Relaxed structures: Rb2CaSn2Se4

Films of Rb2CaSn2Se4 were cut with (010) or (100) faces. Each has the bulk's composition, and bare surfaces. Indices refer to the conventional cell of the ordered crystal (C2/m). The in-plane lattice was held at the bulk's, and all atoms relaxed.

The (010) surface of Rb2CaSn2Se4 (C2/m), 8.3 Å film, relaxed in HSE06 (VASP):
36
Lattice="15.8068 0.0115 0 -0.3046 8.8122 0 0 0 19.2287" pbc="T T F"
Rb 13.696 3.476 6.09
Rb 1.806 5.348 6.09
Se 10.449 3.805 6.276
Se 5.053 5.019 6.276
Se 0.803 2.043 6.501
Se 14.699 6.781 6.501
Ca 7.751 4.412 6.721
Sn 3.171 1.255 6.803
Sn 12.331 7.569 6.803
Rb 9.829 0.935 8.048
Rb 5.673 7.888 8.048
Sn 4.676 3.43 8.314
Sn 10.826 5.394 8.314
Ca 0 0 8.496
Se 7.016 2.381 8.555
Se 8.486 6.443 8.555
Se 12.986 0.648 8.773
Se 2.516 8.176 8.773
Se 10.572 3.775 10.456
Se 4.931 5.048 10.456
Se 0.735 2.031 10.674
Ca 7.751 4.412 10.733
Se 14.767 6.793 10.674
Sn 3.075 0.982 10.914
Sn 12.427 7.841 10.914
Rb 13.728 3.488 11.181
Rb 1.774 5.336 11.181
Sn 4.58 3.157 12.425
Sn 10.922 5.667 12.425
Ca 0 0 12.507
Se 6.948 2.369 12.728
Se 8.554 6.455 12.728
Se 13.109 0.618 12.952
Se 2.393 8.205 12.952
Rb 9.862 0.948 13.139
Rb 5.641 7.876 13.139

The (100) surface of Rb2CaSn2Se4 (C2/m), 7.7 Å film, relaxed in HSE06 (VASP):
9
Lattice="4.2093 0 0 0 8.8175 0 0 0 19.0364" pbc="T T F"
Sn 0 2.834 6.419
Se 2.105 4.58 6.616
Rb 2.105 7.937 7.722
Se 0 1.997 8.982
Ca 2.105 4.133 9.518
Se 0 6.268 10.054
Rb 2.105 0.328 11.314
Se 2.105 3.686 12.421
Sn 0 5.432 12.618

The (100) surface of Rb2CaSn2Se4 (C2/m), 7.7 Å film, relaxed in PBEsol (VASP):
9
Lattice="4.1573 0 0 0 8.6855 0 0 0 19.0364" pbc="T T F"
Sn 0 2.774 6.462
Se 2.079 4.539 6.641
Rb 2.079 7.865 7.739
Se 0 1.943 9.031
Ca 2.079 4.071 9.518
Se 0 6.199 10.005
Rb 2.079 0.277 11.297
Se 2.079 3.603 12.395
Sn 0 5.368 12.574

The (100) surface of Rb2CaSn2Se4 (C2/m), 7.7 Å film, relaxed in r2SCAN (VASP):
9
Lattice="4.202 0 0 0 8.8089 0 0 0 19.0364" pbc="T T F"
Sn 0 2.806 6.437
Se 2.101 4.567 6.616
Rb 2.101 7.964 7.713
Se 0 1.988 9.013
Ca 2.101 4.129 9.518
Se 0 6.269 10.023
Rb 2.101 0.293 11.323
Se 2.101 3.69 12.42
Sn 0 5.451 12.599
